Ta2Mn3Ni (P63/mmc)

Ta2Mn3Ni was built from Nb2Mn3Pt (P63/mmc) by replacing Pt by Au, then replacing Nb by Ta, then replacing Au by Ni.

r2SCAN: meta-GGA DFT (our DFT code), gave the structure
HSE06: hybrid DFT (our DFT code), relaxed for itself
PBEsol: plane-wave DFT (our DFT code), relaxed for itself
MACE-MPA-0: machine-learned potential, relaxed for itself

Computing times, on virtual CPUs of a shared AMD EPYC server
Method | k-points | One run
r2SCAN (our DFT code) | 8×8×4 | 45 s on 1 CPU
r2SCAN (VASP) | 8×8×4 | not given
PBEsol (our DFT code) | 8×8×4 | 26 s on 1 CPU
r2SCAN (our DFT code, second run) | 8×8×4 | 38 s on 1 CPU
HSE06 (our DFT code) | 8×8×4 | 39 s on 8 CPUs
HSEsol (our DFT code) | 8×8×4 | 49 s on 8 CPUs
MACE-MPA-0 | n/a | under 1 s on 1 CPU
One run is the wall time to compute the 12-atom cell from scratch, at fixed geometry with those k-points, plus any analysis of its bands, orbitals and charges, which differs between methods.

The properties listed below are for a state with no moment on Mn or Ni. The formation energy's elemental references include antiferromagnetic fcc Mn. HSE06 tends to make a metal's bands too wide and its moments too large, so a GGA is often nearer to measurement. The density of states is a broadened average over interpolated bands, and can be 20% or more from the value at the Fermi level itself. The k-mesh alone can make changes of about 3% in the density of states, so its trend here is hardly resolved. A review of the runs doubts the formation energy from r2SCAN (our DFT code), r2SCAN (our DFT code, second run) and HSE06 (our DFT code), as a missing or small moment may come from starting with too little spin, or none.

{"space_group": "P63/mmc (No. 194)", "abc_angstrom": [4.69, 4.69, 8.034], "angles": [90, 90, 120], "sites": [["Mn", "6h", 0.3443, 0.1721, 0.25], ["Ta", "4f", 0.3333, 0.6667, 0.0691], ["Ni", "2a", 0, 0, 0]]}

Property | Method and value
Formation energy (eV/atom) | r2SCAN gives −0.063, HSE06 gives 0.725, PBEsol gives −0.305, MACE-MPA-0 gives −0.276
Volume per atom (Å³) | r2SCAN gives 12.75, HSE06 gives 12.69, PBEsol gives 12.59, MACE-MPA-0 gives 13.01
Bulk modulus (GPa) | PBEsol gives 274, MACE-MPA-0 gives 219
Density of states within 0.4 eV of E_F (states/eV per atom) | r2SCAN gives 0.87, HSE06 gives 0.59, PBEsol gives 0.98
Shear modulus (GPa) | PBEsol gives 120, MACE-MPA-0 gives 75
Debye temperature from elasticity (K) | PBEsol gives 437, MACE-MPA-0 gives 350

It has no band gap in r2SCAN, and the states at the Fermi level are mainly Mn d and Ta d. It has none in HSE06 or HSEsol either.

At 0 K, PBEsol finds no imaginary vibration at the zone centre.